Relaxed structures: InRh

In InRh, every Rh atom was replaced by Cu, Ru, Ir or Pt. Each began in the structure of InRh, and the atoms and the lattice relaxed within its symmetry.

InRu (Pm-3m), relaxed in PBEsol (VASP):
{"group": "Pm-3m", "cell": {"a": 3.188}, "sites": [["In", "1b", 0.5, 0.5, 0.5], ["Ru", "1a", 0, 0, 0]]}

InIr (Pm-3m), unstable to distortion according to a learned potential, relaxed in PBEsol (VASP):
{"group": "Pm-3m", "cell": {"a": 3.213}, "sites": [["In", "1b", 0.5, 0.5, 0.5], ["Ir", "1a", 0, 0, 0]]}

InPt (Pm-3m), relaxed in PBEsol (VASP):
{"group": "Pm-3m", "cell": {"a": 3.268}, "sites": [["In", "1b", 0.5, 0.5, 0.5], ["Pt", "1a", 0, 0, 0]]}

InPt (Pm-3m), held on the lattice of InRh, relaxed in PBEsol (VASP):
{"group": "Pm-3m", "cell": {"a": 3.19}, "sites": [["In", "1b", 0.5, 0.5, 0.5], ["Pt", "1a", 0, 0, 0]]}
